Relaxed structures: CdGa2SnAs4

In CdGa2SnAs4, one Sn atom in 5 was replaced by Sc, Pb or Bi. All runs used one cell of 40 atoms, in which the atoms and the lattice relaxed.

Sc substituting for Sn in CdGa2SnAs4 (I-42m), 1 in 5, relaxed in r2SCAN:
{"group": "I-4", "cell": {"a": 13.055, "c": 11.905}, "sites": [["As", "8g", 0.0482, 0.143, 0.6434], ["As", "8g", 0.049, 0.6519, 0.3637], ["As", "8g", 0.0499, 0.152, 0.1325], ["As", "8g", 0.0537, 0.6464, 0.8695], ["As", "8g", 0.2458, 0.7526, 0.6318], ["Cd", "2a", 0, 0, 0], ["Cd", "8g", 0.0953, 0.2897, 0.5041], ["Ga", "2c", 0, 0.5, 0.25], ["Ga", "2d", 0, 0.5, 0.75], ["Ga", "8g", 0.0978, 0.798, 0.7542], ["Ga", "8g", 0.1043, 0.7993, 0.2452], ["Sc", "2b", 0, 0, 0.5], ["Sn", "8g", 0.0996, 0.3027, 0.9997]]}

Sc substituting for Sn in CdGa2SnAs4 (I-42m), 1 in 5, relaxed in PBEsol:
{"group": "I-4", "cell": {"a": 12.99, "c": 11.882}, "sites": [["As", "8g", 0.0475, 0.1413, 0.6451], ["As", "8g", 0.0476, 0.6526, 0.3639], ["As", "8g", 0.0497, 0.1516, 0.1318], ["As", "8g", 0.0562, 0.6451, 0.8706], ["As", "8g", 0.2455, 0.7534, 0.631], ["Cd", "2a", 0, 0, 0], ["Cd", "8g", 0.0944, 0.2865, 0.5047], ["Ga", "2c", 0, 0.5, 0.25], ["Ga", "2d", 0, 0.5, 0.75], ["Ga", "8g", 0.0984, 0.7974, 0.7554], ["Ga", "8g", 0.1045, 0.7986, 0.2442], ["Sc", "2b", 0, 0, 0.5], ["Sn", "8g", 0.099, 0.3036, 0.9995]]}

Pb substituting for Sn in CdGa2SnAs4 (I-42m), 1 in 5, relaxed in r2SCAN:
{"group": "I-4", "cell": {"a": 13.151, "c": 11.818}, "sites": [["As", "8g", 0.0493, 0.6493, 0.8665], ["As", "8g", 0.05, 0.1505, 0.1339], ["As", "8g", 0.0506, 0.6502, 0.3646], ["As", "8g", 0.0514, 0.1534, 0.6393], ["As", "8g", 0.2487, 0.751, 0.6337], ["Cd", "2a", 0, 0, 0], ["Cd", "8g", 0.0989, 0.3002, 0.4998], ["Ga", "2c", 0, 0.5, 0.25], ["Ga", "2d", 0, 0.5, 0.75], ["Ga", "8g", 0.1, 0.7995, 0.7519], ["Ga", "8g", 0.1008, 0.7991, 0.2478], ["Pb", "2b", 0, 0, 0.5], ["Sn", "8g", 0.1006, 0.3003, 0.0001]]}

Pb substituting for Sn in CdGa2SnAs4 (I-42m), 1 in 5, relaxed in PBEsol:
{"group": "I-4", "cell": {"a": 13.115, "c": 11.804}, "sites": [["As", "8g", 0.0497, 0.1497, 0.1337], ["As", "8g", 0.0497, 0.6505, 0.3648], ["As", "8g", 0.0502, 0.649, 0.8667], ["As", "8g", 0.0516, 0.1541, 0.639], ["As", "8g", 0.2482, 0.2489, 0.3665], ["Cd", "2a", 0, 0, 0], ["Cd", "8g", 0.0989, 0.3001, 0.4998], ["Ga", "2c", 0, 0.5, 0.25], ["Ga", "2d", 0, 0.5, 0.75], ["Ga", "8g", 0.1, 0.7994, 0.7519], ["Ga", "8g", 0.1008, 0.7991, 0.2478], ["Pb", "2b", 0, 0, 0.5], ["Sn", "8g", 0.1006, 0.3003, 0.0002]]}

Bi substituting for Sn in CdGa2SnAs4 (I-42m), 1 in 5, spin-polarized, relaxed in r2SCAN:
{"group": "I-4", "cell": {"a": 13.169, "c": 11.878}, "sites": [["As", "8g", 0.05, 0.6483, 0.8676], ["As", "8g", 0.05, 0.1509, 0.133], ["As", "8g", 0.0507, 0.6503, 0.3641], ["As", "8g", 0.0524, 0.1561, 0.644], ["As", "8g", 0.2475, 0.7514, 0.6332], ["Bi", "2b", 0, 0, 0.5], ["Cd", "2a", 0, 0, 0], ["Cd", "8g", 0.0982, 0.2993, 0.4992], ["Ga", "2c", 0, 0.5, 0.25], ["Ga", "2d", 0, 0.5, 0.75], ["Ga", "8g", 0.1006, 0.7987, 0.7541], ["Ga", "8g", 0.1011, 0.7977, 0.2457], ["Sn", "8g", 0.1005, 0.3009, 0]]}

Bi substituting for Sn in CdGa2SnAs4 (I-42m), 1 in 5, spin-polarized, relaxed in PBEsol:
{"group": "I-4", "cell": {"a": 13.128, "c": 11.831}, "sites": [["As", "8g", 0.0497, 0.1496, 0.1333], ["As", "8g", 0.0501, 0.6503, 0.3645], ["As", "8g", 0.0512, 0.6482, 0.8673], ["As", "8g", 0.0526, 0.1571, 0.6426], ["As", "8g", 0.2485, 0.2485, 0.3667], ["Bi", "2b", 0, 0, 0.5], ["Cd", "2a", 0, 0, 0], ["Cd", "8g", 0.0985, 0.2996, 0.4984], ["Ga", "2c", 0, 0.5, 0.25], ["Ga", "2d", 0, 0.5, 0.75], ["Ga", "8g", 0.1005, 0.7979, 0.2465], ["Ga", "8g", 0.101, 0.7988, 0.7534], ["Sn", "8g", 0.1, 0.3005, 0]]}
